Relaxed structures: Ag2HgSiSeTe3

In Ag2HgSiSeTe3, every Ag atom was replaced by Li, Cu or Au. Each began in the structure of Ag2HgSiSeTe3, and the atoms and the lattice relaxed within its symmetry.

Ag2HgSiSeTe3 (P1), relaxed in PBEsol (VASP):
16
Lattice="0.128 -4.6274 5.5517 0.0569 4.4785 5.4596 -9.2507 0.0712 -0.0504" pbc="T T T"
Hg -7.488 0.092 1.849
Si -2.527 0.211 2.897
Te -0.288 0.197 4.057
Se -4.253 0.178 4.476
Si -4.414 2.279 5.526
Ag -0.361 2.571 5.548
Ag -5.29 -3.119 5.561
Ag -0.254 -2.05 5.582
Te -2.694 -2.572 6.741
Te -6.689 1.987 6.672
Te -7.131 -1.852 6.909
Te -2.506 2.309 7.318
Hg -0.957 -1.058 8.279
Ag -6.433 0.138 8.745
Te -3.906 -0.402 9.558
Se -8.747 0.241 9.889

Au2HgSiSeTe3 (P1), held on the lattice of Ag2HgSiSeTe3, relaxed in PBEsol (VASP):
16
Lattice="0.1281 -4.628 5.5514 0.0572 4.4792 5.4594 -9.251 0.0709 -0.0507" pbc="T T T"
Hg -7.61 -0.111 1.856
Si -2.469 0.247 2.906
Te -0.254 0.29 4.15
Se -4.198 0.148 4.472
Si -4.373 2.225 5.532
Au -0.571 2.832 5.509
Au -5.335 -3.256 5.609
Au -0.157 -1.929 5.668
Te -6.677 1.85 6.567
Te -2.683 -2.572 6.694
Te -7.093 -2.011 7.033
Te -2.441 2.311 7.323
Hg -0.975 -0.94 8.203
Au -6.428 0.173 8.686
Te -3.943 -0.428 9.533
Se -8.729 0.323 9.859
